Relaxed structures from a DFT study of Zn on Ti's site in SrTiO3 (Pm-3m)

They can include metastable forms and reference structures, such as a clean host or a free molecule. Learned potentials proposed many of the starting structures, and made any amorphous part.

A periodic cell (36 O, 12 Sr, 11 Ti and 1 Zn atoms, charge -1, net moment 1 μB), relaxed in HSE06:
60
Lattice="3.9067 7.8133 3.9067 3.9067 3.9067 -7.8133 -3.9067 7.8133 -3.9067" pbc="T T T"
O -0.031 9.867 -9.759
Zn 1.939 13.673 -9.775
Sr 3.913 3.934 -7.805
O 1.95 9.835 -7.809
Sr 0.016 11.736 -7.843
Sr 3.877 11.742 -7.837
O 1.926 13.569 -7.772
Sr 3.875 15.602 -7.841
O 2.083 7.809 -5.954
O 2.049 15.633 -5.964
O 3.848 5.698 -5.867
Ti 1.939 5.864 -5.864
O -0.008 5.975 -5.855
O -0.002 9.624 -5.888
Ti -1.963 9.781 -5.87
Ti 1.941 9.767 -5.867
Ti 5.833 9.755 -5.87
O 3.877 9.955 -5.863
O 3.882 13.537 -5.866
Ti 1.936 13.661 -5.868
Ti 5.845 13.674 -5.864
O 5.693 7.949 -5.757
O 1.782 11.721 -5.761
O 5.707 15.587 -5.769
O -1.949 9.871 -3.963
O 1.939 5.969 -3.905
Sr -0.027 7.848 -3.908
Sr 3.912 7.784 -3.923
O 1.942 9.658 -3.922
O 5.856 9.916 -3.892
Sr -0.039 11.701 -3.896
Sr 3.902 11.725 -3.912
O 5.831 13.57 -3.903
O 1.948 13.782 -3.918
Sr 3.897 15.628 -3.918
O 1.929 17.468 -3.907
O 2.1 3.906 -2.07
O -1.816 7.678 -2.072
O 2.061 11.719 -2.088
O -0.002 2.086 -1.964
O 0.001 5.668 -1.968
Ti -1.941 5.871 -1.963
Ti 1.942 5.859 -1.962
O 3.88 9.644 -1.973
Ti 1.955 9.758 -1.96
Ti 5.871 9.766 -1.974
O 0.026 9.934 -1.964
O 0.002 13.574 -1.974
Ti 1.93 13.678 -1.953
O 3.882 6.004 -1.945
O 1.794 7.813 -1.876
O 1.829 15.618 -1.862
O 5.717 11.715 -1.83
Sr 0.007 3.881 0.005
O 1.931 5.79 -0.018
Sr 3.893 7.81 -0.002
O 1.952 9.867 -0.018
Sr 3.888 11.715 -0.009
O 1.926 13.523 -0.026
O 2.077 7.853 1.847

A periodic cell (36 O, 12 Sr, 11 Ti and 1 Zn atoms, charge +2), relaxed in HSE06:
60
Lattice="3.9067 7.8133 3.9067 3.9067 3.9067 -7.8133 -3.9067 7.8133 -3.9067" pbc="T T T"
Ti 1.892 9.608 -9.801
O 1.165 11.934 -9.736
O -1.877 9.863 -7.859
O 2.038 5.88 -7.755
O 1.958 9.854 -7.838
O 1.912 13.729 -7.721
Sr -0.053 11.678 -7.507
O 2.643 4.062 -5.859
O 3.845 4.859 -5.885
Ti 1.779 6.013 -5.859
O -1.873 7.815 -5.915
O 2.039 7.816 -5.881
O 5.774 7.881 -5.884
Ti 1.951 9.837 -5.877
O 3.901 9.803 -5.858
O 5.793 11.766 -5.855
Ti 5.831 13.613 -5.883
Ti 1.907 13.663 -5.909
O 3.928 17.25 -5.887
Ti -2.007 9.741 -5.799
Ti 5.782 9.705 -5.839
O 0.048 9.801 -5.822
O 2.03 11.738 -5.835
O 0.009 13.566 -5.754
O 3.938 13.826 -5.836
O 1.774 15.654 -5.79
O 2.065 5.908 -3.962
O -1.987 9.778 -3.976
Sr 3.866 11.713 -3.96
O -1.971 5.964 -3.877
Sr -0.022 7.878 -3.929
Sr 3.903 7.872 -3.867
O 2.025 9.788 -3.907
O 5.906 9.803 -3.913
Sr -0.048 11.72 -3.9
O 2.023 13.655 -3.864
Sr 3.845 15.632 -3.905
O -1.728 3.938 -1.951
O 1.831 3.978 -1.963
O -0.021 6.174 -1.99
O 2.22 7.865 -1.956
Ti 1.972 9.765 -1.976
O 4.048 10.078 -1.97
Ti 1.867 13.632 -2.013
O -0.009 13.711 -2.031
Ti 1.918 5.909 -1.927
O 0.139 9.593 -1.949
Ti 5.894 9.628 -1.917
Zn -1.766 9.858 -1.945
O 1.873 11.747 -1.912
O 3.951 13.568 -1.915
Sr 0.027 3.949 -0.053
O 1.887 5.929 -0.022
Sr 0.034 7.819 0.035
Sr 3.872 7.79 0.001
O 1.997 9.791 0.021
Sr -0.006 11.665 -0.042
Sr 3.888 11.674 0.036
O 3.928 9.684 1.904
Sr 3.896 7.721 3.614

A periodic cell (36 O, 12 Sr, 11 Ti and 1 Zn atoms, charge -1, net moment 1 μB), relaxed in HSE06:
60
Lattice="3.9067 7.8133 3.9067 3.9067 3.9067 -7.8133 -3.9067 7.8133 -3.9067" pbc="T T T"
O 2.067 5.877 -7.805
Sr 0.007 7.821 -7.827
Sr 3.917 7.8 -7.802
O 1.849 9.714 -7.798
O -1.826 9.774 -7.81
Sr 0.021 11.725 -7.819
O 2.083 13.714 -7.766
O 3.895 9.933 -5.966
O 3.897 17.668 -5.966
Ti 1.966 5.875 -5.857
O 5.724 7.937 -5.891
Ti 5.854 9.743 -5.863
Ti 1.959 9.771 -5.861
O 1.821 11.72 -5.87
Ti 1.964 13.668 -5.87
O 5.742 15.591 -5.88
O 2.075 7.814 -5.836
O 0.014 9.657 -5.751
Ti -1.95 9.782 -5.85
O 2.049 15.631 -5.839
O 3.858 5.716 -5.722
O 3.901 13.56 -5.733
O -2.076 9.73 -3.956
Sr 0.003 3.919 -3.908
O -1.84 5.846 -3.923
O 1.828 5.855 -3.902
Sr -3.891 7.829 -3.896
Sr -0.022 7.84 -3.888
Sr 3.937 7.794 -3.925
O 2.084 9.774 -3.912
O 5.755 9.784 -3.891
Sr -0.012 11.723 -3.901
Sr 3.915 11.714 -3.905
O 1.833 13.668 -3.911
O 3.898 5.97 -2.063
O 0.056 9.914 -2.095
O 3.91 13.779 -2.067
Ti 1.958 5.867 -1.953
O 1.836 7.814 -1.979
Zn -1.95 9.769 -1.954
Ti 1.951 9.762 -1.954
Ti 5.866 9.772 -1.955
O 2.079 11.723 -1.96
Ti 1.956 13.679 -1.952
O 1.864 15.623 -1.976
O 2.091 3.907 -1.944
Ti -1.937 5.887 -1.95
O -1.809 7.694 -1.924
O 5.741 11.718 -1.947
O 0.018 5.696 -1.847
O 3.91 9.662 -1.842
O 0.017 13.589 -1.849
O 2.065 5.915 -0.016
Sr 0.001 7.833 -0.011
Sr 3.909 7.812 0.012
O 1.847 9.754 -0.01
Sr -0.006 11.71 -0.01
O 3.918 9.883 1.825
O 2.078 7.852 1.972
Ti 1.961 9.768 1.954

A periodic cell (36 O, 12 Sr, 11 Ti and 1 Zn atoms, charge +1, net moment 1 μB), relaxed in HSE06:
60
Lattice="3.9067 7.8133 3.9067 3.9067 3.9067 -7.8133 -3.9067 7.8133 -3.9067" pbc="T T T"
O 1.284 11.982 -9.748
O 1.983 9.837 -7.861
O 2.078 5.869 -7.772
O -1.922 9.802 -7.835
Sr 3.932 11.734 -7.787
Sr 3.891 15.614 -7.794
O 2.019 13.707 -7.719
Sr -0.084 11.649 -7.608
O 1.952 3.937 -5.864
Ti 1.784 5.861 -5.867
O 2.179 7.775 -5.878
O 5.669 7.914 -5.878
O 0.052 9.696 -5.887
Ti 5.779 9.732 -5.863
Ti 1.962 9.783 -5.876
O 3.908 9.913 -5.879
Ti 5.85 13.594 -5.862
Ti 1.938 13.687 -5.916
O 3.929 17.524 -5.875
O 4.227 5.111 -5.843
O 0.024 5.939 -5.844
Ti -2.003 9.736 -5.793
O 1.932 11.715 -5.827
O 0.006 13.652 -5.811
O 3.954 13.696 -5.779
O 1.95 15.636 -5.814
O -1.901 9.789 -3.987
Sr 0.009 11.737 -3.959
O 2.046 5.888 -3.949
O -1.967 5.952 -3.875
Sr 0.018 7.858 -3.938
Sr 3.912 7.858 -3.852
O 2.006 9.764 -3.92
O 5.866 9.784 -3.92
Sr 3.86 11.701 -3.919
O 1.974 13.645 -3.851
Sr 3.822 15.634 -3.91
O 0.015 1.957 -1.972
O -1.872 3.927 -1.966
O 1.904 3.954 -1.974
Ti -1.969 5.692 -1.976
Ti 1.955 5.904 -1.95
O -0.042 6.08 -1.996
O 2.079 7.826 -1.962
O 0.138 9.671 -1.953
Ti 1.974 9.764 -1.957
Zn -1.721 9.984 -1.957
O -0.013 13.622 -1.971
Ti 1.856 13.659 -1.99
O 1.919 15.619 -1.994
O 3.953 9.792 -1.949
Ti 5.867 9.789 -1.923
O 2.001 11.735 -1.901
Sr 0.021 3.92 -0.039
O 1.92 5.902 -0.026
Sr 3.914 7.819 -0.038
O 1.978 9.774 0.032
Sr 3.923 11.662 -0.005
O 1.991 7.843 1.946
Sr 3.825 7.72 3.748

A periodic cell (36 O, 12 Sr, 11 Ti and 1 Zn atoms), relaxed in DD-RSH-CAM:
60
Lattice="3.9067 7.8133 3.9067 3.9067 3.9067 -7.8133 -3.9067 7.8133 -3.9067" pbc="T T T"
Ti 1.902 9.625 -9.778
O 1.315 11.993 -9.761
O 1.978 9.834 -7.861
O 2.057 5.86 -7.774
Sr 3.914 11.74 -7.799
Sr 3.876 15.605 -7.805
Sr -0.047 11.683 -7.717
O 2.058 13.73 -7.678
Ti 1.823 5.817 -5.862
O 2.182 7.772 -5.883
O 5.735 7.941 -5.871
O 0.066 9.694 -5.915
Ti 5.807 9.743 -5.862
Ti 1.973 9.768 -5.875
O 3.916 9.901 -5.892
Ti 1.947 13.681 -5.895
O 3.893 17.448 -5.878
O 4.178 5.25 -5.848
O 0.044 5.948 -5.838
Ti -1.976 9.757 -5.822
O 1.935 11.708 -5.827
O 0 13.644 -5.823
O 3.966 13.697 -5.762
O 1.921 15.615 -5.787
O -1.849 9.843 -4.035
Sr 0.004 11.73 -3.959
O 1.976 1.986 -3.939
O -1.973 5.937 -3.874
O 2.027 5.887 -3.946
Sr 3.913 7.828 -3.865
Sr 0.005 7.86 -3.928
O 2.005 9.759 -3.926
O 5.855 9.782 -3.917
Sr 3.867 11.695 -3.918
Sr 3.832 15.625 -3.904
O 1.974 13.641 -3.838
O 0.022 1.964 -1.961
O -1.877 3.941 -1.953
O 1.9 3.957 -2.003
Ti 1.948 5.9 -1.953
O -0.053 6.068 -1.993
O 2.043 7.813 -1.97
O 0.147 9.715 -1.958
Ti 1.962 9.767 -1.956
Zn -1.766 9.941 -1.96
O 5.759 11.71 -1.956
O 0.005 13.639 -1.964
Ti 1.872 13.673 -1.973
O 1.932 15.621 -1.982
O 3.932 9.733 -1.946
Ti 5.838 9.759 -1.932
O 2.029 11.733 -1.907
Sr 0.037 3.892 -0.023
O 1.925 5.898 -0.03
Sr 3.904 7.817 -0.028
O 1.977 9.775 0.037
Sr 3.915 11.669 0.004
O 1.993 7.853 1.951
Ti 1.958 9.693 1.959
Sr 3.851 7.761 3.844

A periodic cell (36 O, 12 Sr, 11 Ti and 1 Zn atoms, charge -1, net moment 1 μB), relaxed in DD-RSH-CAM:
60
Lattice="3.9067 7.8133 3.9067 3.9067 3.9067 -7.8133 -3.9067 7.8133 -3.9067" pbc="T T T"
Zn 1.966 13.671 -9.692
O 2.049 5.879 -7.809
Sr 3.855 7.844 -7.818
O 1.875 9.74 -7.799
O -1.837 9.797 -7.82
Sr 0.054 11.746 -7.835
O 2.06 13.687 -7.696
Ti -1.941 9.793 -5.988
O 3.905 9.887 -5.968
O 3.9 17.655 -5.951
Ti 2 5.85 -5.853
O -0.029 5.983 -5.931
Ti 1.957 9.776 -5.852
Ti 1.968 13.686 -5.877
O 5.764 15.595 -5.855
O 2.032 7.818 -5.826
O 0.019 9.695 -5.79
O 1.865 11.723 -5.813
O 2.041 15.638 -5.824
O 3.805 5.754 -5.74
O -2.038 7.88 -5.733
O 3.911 13.59 -5.734
O -2.051 9.704 -3.977
O -1.867 5.808 -3.905
O 1.839 5.801 -3.881
Sr 0.014 7.805 -3.916
Sr 3.919 7.794 -3.935
O 5.769 9.747 -3.911
O 2.093 9.76 -3.917
Sr 3.912 11.722 -3.929
Sr 7.765 11.69 -3.905
Sr 0.04 11.763 -3.895
O 1.857 13.736 -3.858
Sr 3.946 15.609 -3.935
O 0.113 9.877 -2.074
Ti -1.953 5.894 -1.965
Ti 1.952 5.878 -1.954
O 3.895 5.933 -2.02
O -1.846 7.712 -1.962
O 1.88 7.799 -1.993
Ti 1.914 9.766 -1.97
Ti 5.836 9.757 -2.008
O 2.082 11.737 -1.97
O 5.733 11.708 -1.987
Ti 1.98 13.661 -1.955
O 0.018 5.734 -1.856
O 3.942 9.662 -1.854
O 0.004 13.608 -1.86
O 2.057 3.877 -1.836
O 2.045 5.951 -0.012
Sr -0.003 7.828 -0.011
Sr 3.887 7.809 -0.003
O 1.869 9.755 -0.008
Sr 0.007 11.711 -0.003
Sr 3.879 11.733 -0.024
O 1.854 3.994 1.843
O 3.913 9.874 1.823
Ti 1.952 5.823 1.915
Ti 1.963 9.767 1.947
O 2.05 7.843 1.982

A periodic cell (36 O, 12 Sr, 11 Ti and 1 Zn atoms, charge -2), relaxed in DD-RSH-CAM:
60
Lattice="3.9067 7.8133 3.9067 3.9067 3.9067 -7.8133 -3.9067 7.8133 -3.9067" pbc="T T T"
O -0.014 9.889 -9.763
Zn 1.94 13.674 -9.774
Sr 3.907 3.917 -7.805
Sr 3.909 7.796 -7.798
O 1.958 9.859 -7.81
Sr 0.009 11.72 -7.844
Sr 3.879 15.617 -7.838
O 1.921 13.543 -7.714
O 2.072 7.83 -5.964
O 2.079 15.63 -5.965
O 3.784 5.705 -5.875
Ti 1.972 5.846 -5.86
O 0.002 9.632 -5.903
Ti 5.845 9.744 -5.851
Ti 1.945 9.761 -5.872
O 3.885 9.954 -5.871
O 3.897 13.532 -5.87
Ti 1.932 13.656 -5.901
Ti 5.845 13.674 -5.866
O -0.04 6.024 -5.845
Ti -1.963 9.78 -5.832
O 5.706 15.597 -5.769
O 5.695 7.933 -5.745
O 1.789 11.713 -5.724
O -1.942 9.903 -4.021
O 1.925 5.984 -3.905
Sr -0.02 7.836 -3.911
Sr 3.901 7.789 -3.918
O 1.961 9.648 -3.925
O 5.868 9.917 -3.91
Sr -0.035 11.717 -3.891
Sr 3.902 11.721 -3.921
O 5.814 13.575 -3.915
O 1.954 13.783 -3.886
Sr 3.894 15.623 -3.919
O 1.932 17.477 -3.943
O 2.098 3.921 -2.105
O -1.81 7.698 -2.084
O 2.114 11.724 -2.073
O -0.01 2.099 -1.961
O 0.001 5.677 -1.958
Ti -1.966 5.885 -1.976
Ti 1.933 5.859 -1.955
O 3.924 9.608 -1.983
Ti 1.908 9.776 -1.965
O 0.098 9.926 -1.954
O -0.007 13.556 -1.973
Ti 1.961 13.679 -1.978
O 3.884 6.001 -1.926
O 1.813 7.803 -1.865
Ti 5.827 9.756 -1.944
O 1.806 15.631 -1.863
O 5.676 11.723 -1.849
O 1.927 5.771 -0.019
Sr -0.03 7.827 -0.032
Sr 3.893 7.815 0
O 1.976 9.869 -0.009
Sr 3.885 11.718 0.001
O 1.922 13.529 -0.012
O 2.085 7.848 1.845

A periodic cell (36 O, 12 Sr, 11 Ti and 1 Zn atoms, charge -1, net moment 1 μB), relaxed in DD-RSH-CAM:
60
Lattice="3.9067 7.8133 3.9067 3.9067 3.9067 -7.8133 -3.9067 7.8133 -3.9067" pbc="T T T"
O -0.005 9.877 -9.772
Zn 1.858 13.679 -9.782
Sr 3.893 7.8 -7.8
O 1.956 9.818 -7.819
Sr 0.018 11.731 -7.829
Sr 3.892 11.702 -7.775
Sr 3.909 15.64 -7.791
O 1.932 13.597 -7.721
O 3.767 5.74 -5.859
Ti 1.948 5.844 -5.868
O 1.983 7.808 -5.941
O 0 9.683 -5.894
Ti 5.843 9.741 -5.855
Ti 1.936 9.765 -5.859
O 3.879 9.886 -5.877
O 3.892 13.578 -5.862
Ti 1.947 13.681 -5.903
O 2.048 15.638 -5.912
O 5.749 7.924 -5.8
Ti -1.958 9.788 -5.837
O 1.82 11.712 -5.777
O 5.74 15.597 -5.809
Sr -0.013 7.8 -3.959
Sr 3.938 7.776 -3.962
O -1.95 9.847 -4.023
Sr -0.002 3.913 -3.891
O 1.894 5.954 -3.9
O 1.979 9.655 -3.93
O 5.854 9.857 -3.896
Sr -0.029 11.749 -3.935
Sr 3.904 11.74 -3.936
O 5.822 13.606 -3.912
O 1.923 13.713 -3.887
Sr 3.902 15.618 -3.92
O 1.937 17.518 -3.939
O 2.067 3.927 -2.058
O -0.004 2.047 -1.964
O -0.003 5.678 -1.951
Ti -1.916 5.896 -1.959
Ti 1.937 5.855 -1.963
O -1.768 7.725 -2.04
O 3.903 9.641 -1.972
Ti 2.069 9.72 -1.964
O 0.078 9.964 -1.966
O 1.897 11.647 -2.036
O -0.019 13.642 -1.957
Ti 1.924 13.697 -1.971
O 3.839 13.694 -1.959
O 3.864 6 -1.946
O 1.739 7.837 -1.906
Ti 5.91 9.78 -1.945
O 5.717 11.702 -1.879
O 1.871 15.612 -1.91
Sr -0.003 0.025 -0.01
O 1.936 5.83 -0.022
Sr 3.92 7.8 0.035
O 1.982 9.804 -0.01
O 1.933 13.575 -0.015
O 2.018 7.846 1.895
Ti 1.947 9.769 1.946

A periodic cell (36 O, 12 Sr, 11 Ti and 1 Zn atoms, charge +2), relaxed in DD-RSH-CAM:
60
Lattice="3.9067 7.8133 3.9067 3.9067 3.9067 -7.8133 -3.9067 7.8133 -3.9067" pbc="T T T"
Ti 1.904 9.595 -9.793
O 1.131 11.965 -9.744
O -1.882 9.858 -7.865
O 2.017 5.889 -7.758
O 1.952 9.847 -7.842
O 1.928 13.721 -7.711
Sr -0.043 11.67 -7.519
O 2.631 4.093 -5.857
O 3.824 4.881 -5.88
Ti 1.767 6.021 -5.863
O -1.892 7.813 -5.908
O 2.047 7.813 -5.883
O 5.759 7.896 -5.871
Ti 1.96 9.829 -5.866
O 3.901 9.82 -5.87
O 5.813 11.768 -5.858
Ti 1.927 13.65 -5.907
O 3.93 17.271 -5.888
Ti -1.997 9.745 -5.801
Ti 5.787 9.715 -5.848
O 0.048 9.786 -5.828
O 2.004 11.728 -5.829
O -0.002 13.581 -5.779
O 3.936 13.792 -5.831
O 1.796 15.639 -5.798
O 2.038 5.924 -3.967
O -1.974 9.786 -3.988
Sr 3.856 11.702 -3.962
O -1.974 5.954 -3.872
Sr -0.02 7.878 -3.907
Sr 3.906 7.878 -3.851
O 2.026 9.776 -3.91
O 5.895 9.809 -3.91
Sr -0.036 11.728 -3.905
O 2.005 13.656 -3.861
Sr 3.831 15.638 -3.908
O -1.751 3.929 -1.953
O 1.848 3.97 -1.975
O -0.034 6.133 -1.981
O 2.192 7.857 -1.956
O 0.148 9.618 -1.953
Ti 1.974 9.772 -1.963
O 4.041 10.041 -1.967
Ti 1.867 13.639 -2.007
O -0.009 13.696 -2.01
Ti 1.943 5.911 -1.939
Ti 5.905 9.616 -1.925
Zn -1.762 9.875 -1.945
O 1.898 11.747 -1.912
O 3.944 13.594 -1.925
Sr 0.046 3.958 -0.065
O 1.901 5.917 -0.024
Sr 0.049 7.812 0.024
Sr 3.881 7.79 -0.001
O 1.994 9.789 0.025
Sr 0 11.659 -0.039
Sr 3.897 11.66 0.04
Ti 1.939 9.705 1.94
O 3.924 9.697 1.914
Sr 3.899 7.725 3.626

A periodic cell (36 O, 12 Sr, 11 Ti and 1 Zn atoms, charge +1, net moment 1 μB), relaxed in DD-RSH-CAM:
60
Lattice="3.9067 7.8133 3.9067 3.9067 3.9067 -7.8133 -3.9067 7.8133 -3.9067" pbc="T T T"
O 1.273 11.989 -9.749
O 0.329 12.906 -9.75
O 1.979 9.829 -7.86
O 2.065 5.862 -7.769
O -1.924 9.8 -7.836
Sr 3.892 15.621 -7.783
O 2.027 13.716 -7.713
Sr -0.088 11.645 -7.613
O 1.936 3.934 -5.859
Ti 1.771 5.855 -5.866
O 2.159 7.77 -5.877
O 5.677 7.932 -5.879
O 0.053 9.707 -5.885
Ti 5.786 9.742 -5.866
Ti 1.967 9.78 -5.873
O 3.906 9.905 -5.886
Ti 5.856 13.593 -5.862
Ti 1.945 13.688 -5.916
O 3.926 17.518 -5.872
O 0.013 5.936 -5.847
Ti -2 9.737 -5.796
O 1.928 11.713 -5.837
O 0.005 13.649 -5.825
O 3.958 13.693 -5.781
O 1.952 15.633 -5.814
O 2.035 5.887 -3.95
O -1.892 9.799 -3.994
Sr 0.021 11.748 -3.969
O -1.974 5.937 -3.871
Sr 0.028 7.86 -3.937
O 2.01 9.767 -3.923
O 5.865 9.791 -3.921
Sr 3.856 11.694 -3.927
O 1.968 13.65 -3.851
Sr 3.81 15.642 -3.908
Sr 3.911 7.868 -3.845
O 0.016 1.957 -1.96
O -1.878 3.917 -1.961
O 1.914 3.955 -1.975
Ti -1.971 5.678 -1.972
Ti 1.955 5.906 -1.95
O -0.048 6.062 -1.993
O 2.072 7.822 -1.967
O 0.152 9.669 -1.954
Ti 1.977 9.766 -1.955
Zn -1.7 10.006 -1.959
O -0.01 13.628 -1.966
Ti 1.857 13.66 -1.988
O 1.921 15.622 -1.983
O 3.95 9.786 -1.946
Ti 5.862 9.788 -1.928
O 1.999 11.738 -1.907
Sr 0.027 3.926 -0.04
O 1.926 5.907 -0.029
Sr 0.032 7.825 0.029
Sr 3.918 7.821 -0.039
O 1.984 9.772 0.033
Sr 3.93 11.652 0.002
O 1.986 7.845 1.948
Sr 3.824 7.719 3.746

A periodic cell (36 O, 12 Sr and 12 Ti atoms), relaxed in HSE06:
60
Lattice="3.9067 7.8133 3.9067 3.9067 3.9067 -7.8133 -3.9067 7.8133 -3.9067" pbc="T T T"
Ti 1.929 13.626 -9.775
O 1.897 11.742 -9.741
O 1.985 5.881 -7.808
Sr 3.894 7.788 -7.817
O -1.925 9.783 -7.818
O 2.003 9.761 -7.802
Sr -0.012 11.701 -7.823
O 1.986 13.697 -7.805
Sr 3.892 19.507 -7.815
O 2.091 3.907 -5.873
Ti 1.929 5.842 -5.865
O 3.96 5.967 -5.867
O -1.802 7.828 -5.872
Ti -1.978 9.73 -5.858
Ti 5.841 9.713 -5.854
Ti 1.931 9.754 -5.885
O 0.048 9.877 -5.867
O 2.104 11.725 -5.866
Ti 5.833 13.626 -5.872
Ti 1.931 13.652 -5.878
O 3.953 13.787 -5.861
O 1.895 7.82 -5.838
O 3.955 9.668 -5.848
O 5.801 11.739 -5.845
O 0.052 13.576 -5.847
O 1.895 15.629 -5.846
O 3.954 17.491 -5.849
O 2.006 5.849 -3.903
O -1.924 5.889 -3.894
Sr -0.002 7.793 -3.919
Sr 3.889 7.793 -3.911
O -1.902 9.76 -3.905
O 1.982 9.789 -3.898
O 5.91 9.756 -3.911
Sr -0.006 11.697 -3.916
Sr 3.9 11.699 -3.911
O 2.003 13.666 -3.895
Sr 3.898 15.608 -3.915
O -1.81 3.931 -1.957
Ti -1.974 5.814 -1.979
Ti 1.927 5.828 -1.952
O 0.048 5.971 -1.96
O 2.098 7.826 -1.965
Ti 1.931 9.732 -1.971
O 3.956 9.869 -1.961
O -1.8 11.737 -1.966
Ti 1.928 13.645 -1.978
O 0.051 13.79 -1.958
O 1.901 3.917 -1.936
O 0.048 9.676 -1.935
Ti 5.837 9.749 -1.946
O 1.894 11.738 -1.929
O 3.958 13.58 -1.935
O 1.984 5.882 -0.003
Sr -0.004 7.786 -0.006
Sr 3.894 7.789 -0.01
O 2.001 9.764 0.009
Sr -0.005 11.69 -0.008
Sr 3.894 11.695 -0.008
O 3.956 9.671 1.964

A periodic cell (36 O, 12 Sr and 12 Ti atoms), relaxed in DD-RSH-CAM:
60
Lattice="3.9067 7.8133 3.9067 3.9067 3.9067 -7.8133 -3.9067 7.8133 -3.9067" pbc="T T T"
Ti 1.935 13.632 -9.769
O 1.924 11.744 -9.747
O 1.984 5.876 -7.808
Sr 3.896 7.79 -7.814
O -1.926 9.778 -7.816
O 1.992 9.767 -7.801
Sr -0.008 11.701 -7.819
O 1.986 13.691 -7.803
Sr 3.895 19.508 -7.809
O 2.049 3.909 -5.866
Ti 1.934 5.845 -5.859
O 3.957 5.935 -5.86
O -1.842 7.827 -5.865
Ti -1.971 9.74 -5.854
O 3.951 9.702 -5.852
Ti 5.845 9.719 -5.851
O 0.043 9.843 -5.861
Ti 1.938 9.752 -5.874
O 2.063 11.725 -5.86
O 0.045 13.609 -5.851
Ti 5.844 13.63 -5.864
Ti 1.943 13.653 -5.871
O 3.946 13.754 -5.855
O 1.922 15.629 -5.852
O 3.948 17.527 -5.853
O 0.049 5.8 -5.847
O 1.921 7.82 -5.845
O 5.828 11.742 -5.85
O -1.922 5.882 -3.893
O 1.994 5.854 -3.902
Sr -0.003 7.796 -3.911
Sr 3.892 7.795 -3.906
O -1.913 9.768 -3.904
O 1.982 9.782 -3.9
O 5.899 9.764 -3.91
Sr -0.004 11.7 -3.91
Sr 3.9 11.699 -3.904
O 1.991 13.672 -3.893
Sr 3.899 15.609 -3.911
O -1.853 3.933 -1.952
Ti -1.965 5.821 -1.969
O 0.042 5.936 -1.952
O 2.057 7.825 -1.959
Ti 1.938 9.742 -1.962
O 3.95 9.834 -1.954
O -1.84 11.74 -1.958
Ti 1.934 13.652 -1.969
O 1.927 3.917 -1.941
Ti 1.94 5.835 -1.948
O 0.044 9.71 -1.94
Ti 5.847 9.748 -1.942
O 1.921 11.737 -1.936
O 0.047 13.756 -1.95
O 1.984 5.876 -0.001
Sr -0.001 7.787 -0.003
Sr 3.897 7.791 -0.008
O 1.989 9.769 0.009
Sr -0.003 11.692 -0.002
Sr 3.895 11.697 -0.004
O 3.948 9.705 1.96

A periodic cell (36 O, 12 Sr, 11 Ti and 1 Zn atoms, charge -1, net moment 1 μB), relaxed in HSE06:
60
Lattice="3.9067 7.8133 3.9067 3.9067 3.9067 -7.8133 -3.9067 7.8133 -3.9067" pbc="T T T"
O -0.012 9.901 -9.775
Zn 1.925 13.681 -9.78
Sr 3.903 3.928 -7.811
Sr 3.894 7.8 -7.789
O 1.945 9.829 -7.823
Sr 0.033 11.728 -7.835
Sr 3.889 11.713 -7.782
Sr 3.905 15.638 -7.81
O 1.953 13.581 -7.733
O 1.994 7.796 -5.96
O 3.788 5.708 -5.858
Ti 1.977 5.843 -5.867
O -0.007 9.647 -5.907
Ti 1.939 9.769 -5.858
O 3.864 9.921 -5.885
Ti 1.956 13.681 -5.908
O 2.058 15.633 -5.924
O 5.683 7.928 -5.798
Ti 5.842 9.739 -5.845
Ti -1.948 9.802 -5.828
O 1.788 11.711 -5.764
O 3.883 13.552 -5.839
O 5.712 15.595 -5.804
Sr 3.939 7.779 -3.955
O -1.937 9.858 -4.011
Sr -0.003 3.906 -3.898
O 1.895 5.96 -3.906
Sr -0.002 7.811 -3.95
O 1.969 9.625 -3.933
O 5.833 9.867 -3.899
Sr 3.911 11.73 -3.928
Sr -0.029 11.751 -3.917
O 5.827 13.59 -3.908
O 1.912 13.733 -3.885
Sr 3.916 15.62 -3.927
O 1.927 17.498 -3.94
O 2.093 3.921 -2.078
O -0.003 2.071 -1.959
O -0.006 5.643 -1.955
Ti 1.947 5.844 -1.961
Ti -1.907 5.897 -1.967
O 3.863 6.023 -1.96
O -1.733 7.735 -2.048
O 3.886 9.638 -1.97
Ti 2.035 9.676 -1.962
O 0.121 10.131 -1.974
O 1.909 11.643 -2.042
O -0.027 13.609 -1.951
Ti 1.926 13.736 -1.976
O 3.824 13.672 -1.957
O 1.712 7.821 -1.896
Ti 5.909 9.779 -1.932
O 5.701 11.701 -1.87
O 1.848 15.615 -1.894
O 1.934 5.817 -0.027
Sr 3.912 7.806 0.027
O 1.971 9.791 -0.007
O 1.926 13.568 -0.011
O 2.036 7.844 1.892
Ti 1.95 9.766 1.944
